Relaxed structures: Mn2InTaO6

In Mn2InTaO6, one O atom in 24 (site 1 of 2) was replaced by N, F or S. All runs used one cell of 40 atoms, in which the atoms and the lattice relaxed.

N substituting for O (site 1 of 2) in Mn2InTaO6 (R3), 1 in 24, spin-polarized, relaxed in r2SCAN:
40
Lattice="-0.0061 -6.1414 -4.7604 -5.3457 3.0598 -4.7531 5.369 3.0802 -4.766" pbc="T T T"
Mn 2.674 -1.55 -11.835
O -1.922 0.213 -11.196
O 1.147 1.51 -11.238
O 0.747 -1.744 -11.144
In -0.006 0.016 -10.28
Mn 0.001 -3.047 -9.508
Mn -2.588 1.526 -9.463
O -3.37 -3.063 -8.763
O 1.974 -3.085 -8.756
O 4.381 -1.363 -8.756
O -3.648 -0.151 -8.783
O 1.752 -0.155 -8.801
O -0.97 4.417 -8.761
O -0.923 -1.356 -8.652
O 1.726 3.249 -8.718
N -0.659 1.379 -8.645
Ta -2.689 -1.536 -7.788
Ta 2.693 -1.524 -7.82
Ta -0.002 3.024 -7.817
Mn -0.016 0.064 -7.348
Mn 5.351 0.044 -7.124
Mn -2.679 4.569 -7.095
O 1.02 -1.423 -6.541
O 0.812 1.629 -6.481
O 0.699 -4.751 -6.446
O -1.874 -2.852 -6.437
O -1.917 -0.191 -6.429
O 3.425 -0.208 -6.423
O -4.507 1.772 -6.425
O -1.502 3.041 -6.386
O 3.823 2.991 -6.447
In 0.012 -2.995 -5.499
In -2.648 1.527 -5.455
In 2.67 1.513 -5.463
Mn -2.671 -1.521 -4.76
O -0.701 -1.546 -3.976
O 1.71 0.148 -3.968
O -0.973 1.387 -3.984
Ta 0.004 0.014 -3.036
Mn -0.005 0.001 -0.016

N substituting for O (site 1 of 2) in Mn2InTaO6 (R3), 1 in 24, spin-polarized, relaxed in PBEsol:
40
Lattice="-0.0003 -6.0917 -4.7486 -5.3084 3.0402 -4.7414 5.3371 3.0569 -4.7627" pbc="T T T"
Mn 2.663 -1.534 -11.822
O -1.918 0.197 -11.175
O 1.134 1.529 -11.217
O 0.774 -1.737 -11.112
In 0.001 0.024 -10.259
Mn 0.004 -3.011 -9.5
Mn -2.54 1.521 -9.459
O -3.588 -0.108 -8.769
O 1.777 -0.119 -8.799
O 1.934 -3.063 -8.745
O -3.376 -3.038 -8.74
O 4.385 -1.371 -8.739
O 1.736 3.197 -8.696
O -0.947 4.42 -8.74
O -0.886 -1.361 -8.613
N -0.694 1.362 -8.627
Ta -2.671 -1.515 -7.766
Ta 2.679 -1.508 -7.811
Ta 0.002 3.002 -7.803
Mn -0.026 0.068 -7.347
Mn 5.314 0.045 -7.135
Mn -2.655 4.534 -7.102
O 1.022 -1.391 -6.539
O 0.788 1.597 -6.471
O 0.734 -4.721 -6.421
O -1.871 -2.847 -6.418
O -1.893 -0.203 -6.386
O 3.435 -0.216 -6.398
O -4.5 1.742 -6.396
O -1.491 3.047 -6.361
O 3.795 2.996 -6.433
In 0.027 -2.962 -5.492
In 2.65 1.503 -5.459
In -2.632 1.522 -5.439
Mn -2.64 -1.502 -4.768
O -0.721 -1.538 -3.964
O 1.722 0.113 -3.962
O -0.944 1.409 -3.978
Ta 0.01 0.018 -3.025
Mn -0.011 0.004 -0.026

F substituting for O (site 1 of 2) in Mn2InTaO6 (R3), 1 in 24, spin-polarized, relaxed in r2SCAN:
40
Lattice="-0.0082 -6.253 -4.7996 -5.3738 3.0963 -4.769 5.3712 3.1041 -4.7609" pbc="T T T"
Mn -0.03 3.083 -11.871
O 0.849 -1.766 -11.284
O -1.944 0.167 -11.281
O 1.15 1.532 -11.242
In -0.015 -0.046 -10.306
Mn 2.667 1.507 -9.555
Mn -0.058 -3.159 -9.468
O 1.943 -3.132 -8.87
O -3.388 -3.16 -8.785
O 4.384 -1.448 -8.792
O -3.683 -0.207 -8.838
O 1.658 3.221 -8.846
O -0.984 -1.454 -8.716
O 1.713 -0.163 -8.701
F -0.845 1.66 -8.699
O -0.992 4.488 -8.736
Ta 2.685 -1.624 -7.867
Ta -2.721 -1.574 -7.835
Ta 0.107 3.237 -7.697
Mn -2.564 -4.666 -7.164
Mn 0.023 -0.083 -7.139
Mn -2.703 4.624 -7.118
O 0.699 -4.9 -6.507
O 1.105 -1.678 -6.487
O -1.94 -0.172 -6.513
O 0.809 1.748 -6.529
O -4.532 1.769 -6.479
O 3.826 3.009 -6.462
O -1.892 -2.888 -6.429
O 3.409 -0.248 -6.426
O -1.502 3.086 -6.392
In -0.019 -3.17 -5.498
In -2.663 1.531 -5.504
In 2.674 1.525 -5.495
Mn 2.563 -1.583 -4.88
Mn -5.359 3.079 -4.774
O -0.703 -1.588 -4.008
O 1.685 0.157 -4.021
O -1.012 1.357 -3.986
Ta 0.005 -0.052 -3.053

F substituting for O (site 1 of 2) in Mn2InTaO6 (R3), 1 in 24, spin-polarized, relaxed in PBEsol:
40
Lattice="-0.0113 -6.2099 -4.7945 -5.3375 3.0755 -4.7683 5.3287 3.0834 -4.7531" pbc="T T T"
O 0.87 -1.734 -11.271
O -1.951 0.138 -11.269
O 1.116 1.549 -11.225
In -0.026 -0.04 -10.273
Mn 2.642 1.495 -9.557
Mn -0.072 -3.136 -9.475
O 1.887 -3.109 -8.866
O -3.399 -3.137 -8.781
O 4.367 -1.47 -8.781
O -3.644 -0.176 -8.836
O 1.658 3.169 -8.844
O -0.963 -1.473 -8.69
O 1.718 -0.135 -8.679
F -0.876 1.683 -8.682
O -0.984 4.485 -8.728
Ta 2.662 -1.623 -7.859
Ta -2.715 -1.561 -7.824
Ta 0.113 3.226 -7.687
Mn -2.543 -4.628 -7.175
Mn 0.025 -0.089 -7.157
Mn 5.293 -0.01 -7.106
Mn -2.682 4.587 -7.127
O 0.721 -4.877 -6.495
O 1.087 -1.649 -6.476
O -1.903 -0.179 -6.506
O -4.523 1.736 -6.468
O 0.782 1.718 -6.528
O -1.912 -2.88 -6.407
O 3.401 -0.263 -6.409
O 3.788 3.017 -6.442
O -1.491 3.098 -6.368
In -0.026 -3.157 -5.493
In -2.645 1.519 -5.504
In 2.647 1.514 -5.491
Mn 2.531 -1.571 -4.902
Mn -5.321 3.049 -4.785
O -0.735 -1.582 -4.003
O 1.686 0.128 -4.02
O -0.999 1.377 -3.974
Ta 0.004 -0.054 -3.047

S substituting for O (site 1 of 2) in Mn2InTaO6 (R3), 1 in 24, spin-polarized, relaxed in r2SCAN:
40
Lattice="-0.0687 -6.3364 -4.8752 -5.3854 3.0406 -4.7868 5.3711 3.1119 -4.7242" pbc="T T T"
Mn -2.788 -1.727 -11.965
Mn -0.059 2.96 -11.875
O -1.944 0.054 -11.376
O 0.779 -1.802 -11.282
O 1.076 1.352 -11.294
In -0.074 -0.166 -10.331
Mn -5.397 -3.275 -9.68
Mn 2.603 1.459 -9.584
Mn -0.068 -3.32 -9.525
O -3.441 -3.276 -8.866
O 1.917 -3.222 -8.855
O -1.071 -1.623 -8.872
O 4.33 -1.51 -8.857
O -3.79 -0.367 -8.885
O 1.672 -0.287 -8.853
O 1.702 3.231 -8.765
S -0.981 1.411 -8.72
O -0.961 4.498 -8.724
Ta -2.739 -1.701 -7.924
Ta 2.65 -1.667 -7.918
Ta 0.122 3.265 -7.671
Mn -2.63 -4.776 -7.257
Mn -0.011 -0.032 -7.005
O 0.635 -5 -6.583
O 1.027 -1.731 -6.553
O 3.314 -0.231 -6.563
O -1.922 -3.003 -6.545
O -2.022 -0.345 -6.47
O -4.532 1.662 -6.526
O 0.845 1.807 -6.399
O 3.838 3 -6.423
O -1.504 3.096 -6.361
In -0.088 -3.261 -5.571
In -2.651 1.486 -5.554
In 2.722 1.506 -5.446
Mn 2.339 -1.608 -4.939
O -0.709 -1.625 -4.047
O 1.636 0.173 -4.047
O -1.03 1.302 -4.01
Ta -0.019 -0.105 -3.064

S substituting for O (site 1 of 2) in Mn2InTaO6 (R3), 1 in 24, spin-polarized, relaxed in PBEsol:
40
Lattice="-0.0749 -6.2855 -4.8658 -5.3436 3.0121 -4.7797 5.3358 3.0941 -4.7171" pbc="T T T"
Mn -2.765 -1.713 -11.945
Mn -0.055 2.945 -11.865
O 0.801 -1.779 -11.262
O -1.954 0.039 -11.338
O 1.062 1.374 -11.267
In -0.074 -0.155 -10.299
Mn 2.589 1.451 -9.589
O -3.452 -3.256 -8.852
O -1.052 -1.642 -8.86
O -3.756 -0.336 -8.873
O 1.867 -3.197 -8.829
O 4.311 -1.524 -8.847
O 1.673 -0.246 -8.833
O 1.708 3.165 -8.772
S -1.015 1.39 -8.672
O -0.933 4.485 -8.725
Ta -2.723 -1.689 -7.912
Ta 2.63 -1.646 -7.901
Ta 0.137 3.242 -7.664
Mn -2.617 -4.737 -7.259
Mn -0.012 -0.007 -7.007
O 0.654 -4.969 -6.566
O -1.933 -2.999 -6.527
O 1.01 -1.677 -6.533
O -1.98 -0.358 -6.454
O 3.322 -0.236 -6.542
O -4.517 1.624 -6.509
O 0.826 1.783 -6.373
O 3.806 3.011 -6.404
O -1.494 3.096 -6.351
In -0.09 -3.231 -5.561
In -2.628 1.473 -5.55
In 2.712 1.497 -5.427
Mn 2.335 -1.595 -4.954
Mn -5.285 3.03 -4.817
Mn 0.004 2.99 -4.665
O -0.748 -1.616 -4.04
O 1.638 0.139 -4.046
O -1.017 1.323 -3.996
Ta -0.02 -0.109 -3.06
